Crystal record: Be3Zn2SeTe4 (R3m)

Be3Zn2SeTe4 was derived from Hg3Zn2SeTe4 (R3m; itself made from HgTe by substitution) by replacing Hg by Be.

Method
Structure relaxed by r2SCAN in a DFT program. Also run on that structure: the hybrid HISS+SOC. Relaxed separately: the hybrid HSE06 and PBEsol.

Computing times, on virtual CPUs of a shared AMD EPYC server
Method | k-points | One run
r2SCAN | 7×7×7 | 3.1 min on 1 CPU
PBEsol | 7×7×7 | 1.9 min on 1 CPU
HISS+SOC | 4×4×4 | 7.6 min on 8 CPUs
HSE06 | 7×7×7 | 2.2 min on 12 CPUs
One run is the wall time to compute the 10-atom cell from scratch, at fixed geometry with those k-points, plus any analysis of its bands, orbitals and charges, which differs between methods.

HISS is a doubly range-separated hybrid on PBE, with exact exchange only at middle range.

Structure
{"space_group": "R3m (No. 160, hexagonal axes)", "abc_angstrom": [4.069, 4.069, 49.819], "angles": [90, 90, 120], "sites": [["Zn", "3a", 0, 0, 0.0023], ["Zn", "3a", 0, 0, 0.7985], ["Se", "3a", 0, 0, 0.3518], ["Te", "3a", 0, 0, 0.9494], ["Te", "3a", 0, 0, 0.551], ["Te", "3a", 0, 0, 0.1528], ["Te", "3a", 0, 0, 0.7459], ["Be", "3a", 0, 0, 0.6001], ["Be", "3a", 0, 0, 0.2017], ["Be", "3a", 0, 0, 0.3965]]}

Stability
At 0 K, r2SCAN finds no imaginary vibration at the zone centre.

Properties
Property | Method and value
Band gap (eV) | r2SCAN gives 1.68, HSE06 gives 2.13, PBEsol gives 1.19, HISS+SOC gives 2.15
Formation energy (eV/atom) | r2SCAN gives −0.552, HSE06 gives −0.583, PBEsol gives −0.416
Volume per atom (Å³) | r2SCAN gives 23.81, HSE06 gives 23.78, PBEsol gives 23.22
Harmonic-mean electron mass (m_e) | HSE06 gives 0.210
Harmonic-mean hole mass (m_e) | HSE06 gives 0.35
Highest TO phonon at Γ (cm⁻¹) | r2SCAN gives 518, PBEsol gives 521

In r2SCAN the gap is direct; the valence edge is mainly Te p.